Relaxed structures: HfCu2Al

Films of HfCu2Al with (10-10) faces were cut to different thicknesses. Each has the bulk's composition, and bare surfaces. Indices refer to the conventional cell of the ordered crystal (P63/mmc). The in-plane lattice was held at the bulk's, and all atoms relaxed.

The (10-10) surface of HfCu2Al (P63/mmc), 3.6 Å film, relaxed in r2SCAN:
8
Lattice="4.1777 0 0 0 7.9147 0 0 0 15.4028" pbc="T T F"
Cu 0 4.685 6.261
Cu 0 7.187 6.261
Hf 0 1.979 6.979
Al 2.089 0 7.701
Al 2.089 3.957 7.701
Hf 0 5.936 8.424
Cu 0 0.728 9.142
Cu 0 3.23 9.142

The (10-10) surface of HfCu2Al (P63/mmc), 3.6 Å film, relaxed in PBEsol:
8
Lattice="4.1646 0 0 0 7.8682 0 0 0 15.4028" pbc="T T F"
Cu 0 4.656 6.289
Cu 0 7.146 6.289
Hf 0 1.967 6.951
Al 2.082 0 7.701
Al 2.082 3.934 7.701
Hf 0 5.901 8.452
Cu 0 0.722 9.114
Cu 0 3.212 9.114

The (10-10) surface of HfCu2Al (P63/mmc), 7.2 Å film, relaxed in r2SCAN:
16
Lattice="4.1777 0 0 0 7.9147 0 0 0 19.0069" pbc="T T F"
Cu 0 4.733 6.588
Cu 0 7.139 6.588
Hf 0 1.979 6.833
Al 2.089 0.043 7.513
Al 2.089 3.914 7.513
Hf 0 5.936 8.986
Cu 0 0.65 9.057
Cu 0 3.307 9.057
Cu 2.089 4.608 9.95
Cu 2.089 7.264 9.95
Hf 2.089 1.979 10.021
Al 0 4.001 11.494
Al 0 7.871 11.494
Hf 2.089 5.936 12.174
Cu 2.089 0.776 12.419
Cu 2.089 3.181 12.419

The (10-10) surface of HfCu2Al (P63/mmc), 7.2 Å film, relaxed in PBEsol:
16
Lattice="4.1646 0 0 0 7.8682 0 0 0 19.0069" pbc="T T F"
Cu 0 4.7 6.583
Cu 0 7.102 6.583
Hf 0 1.967 6.837
Al 2.082 0.041 7.518
Al 2.082 3.893 7.518
Hf 0 5.901 8.97
Cu 0 0.651 9.059
Cu 0 3.283 9.059
Cu 2.082 4.585 9.948
Cu 2.082 7.217 9.948
Hf 2.082 1.967 10.037
Al 0 3.975 11.489
Al 0 7.827 11.489
Hf 2.082 5.901 12.17
Cu 2.082 0.766 12.424
Cu 2.082 3.168 12.424

The (10-10) surface of HfCu2Al (P63/mmc), 10.8 Å film, relaxed in r2SCAN:
24
Lattice="4.1777 0 0 0 7.9147 0 0 0 22.6111" pbc="T T F"
Cu 0 4.724 6.615
Cu 0 7.148 6.615
Hf 0 1.979 6.666
Al 2.089 0.133 7.558
Al 2.089 3.825 7.558
Hf 0 5.936 8.948
Cu 0 0.696 8.955
Cu 0 3.261 8.955
Cu 2.089 4.652 10.035
Cu 2.089 7.22 10.035
Hf 2.089 1.979 10.125
Al 0 0 11.306
Al 0 3.957 11.306
Hf 2.089 5.936 12.486
Cu 2.089 0.695 12.576
Cu 2.089 3.263 12.576
Hf 0 1.979 13.663
Cu 0 4.653 13.656
Cu 0 7.219 13.656
Al 2.089 4.09 15.053
Al 2.089 7.782 15.053
Hf 0 5.936 15.945
Cu 0 0.767 15.996
Cu 0 3.191 15.996

The (10-10) surface of HfCu2Al (P63/mmc), 10.8 Å film, relaxed in PBEsol:
24
Lattice="4.1646 0 0 0 7.8682 0 0 0 22.6111" pbc="T T F"
Cu 0 4.693 6.609
Cu 0 7.109 6.609
Hf 0 1.967 6.677
Al 2.082 0.116 7.568
Al 2.082 3.818 7.568
Hf 0 5.901 8.94
Cu 0 0.695 8.961
Cu 0 3.239 8.961
Cu 2.082 4.628 10.038
Cu 2.082 7.174 10.038
Hf 2.082 1.967 10.126
Al 0 0 11.306
Al 0 3.934 11.306
Hf 2.082 5.901 12.485
Cu 2.082 0.694 12.573
Cu 2.082 3.24 12.573
Hf 0 1.967 13.671
Cu 0 4.63 13.651
Cu 0 7.173 13.651
Al 2.082 4.05 15.043
Al 2.082 7.752 15.043
Hf 0 5.901 15.934
Cu 0 0.759 16.002
Cu 0 3.175 16.002
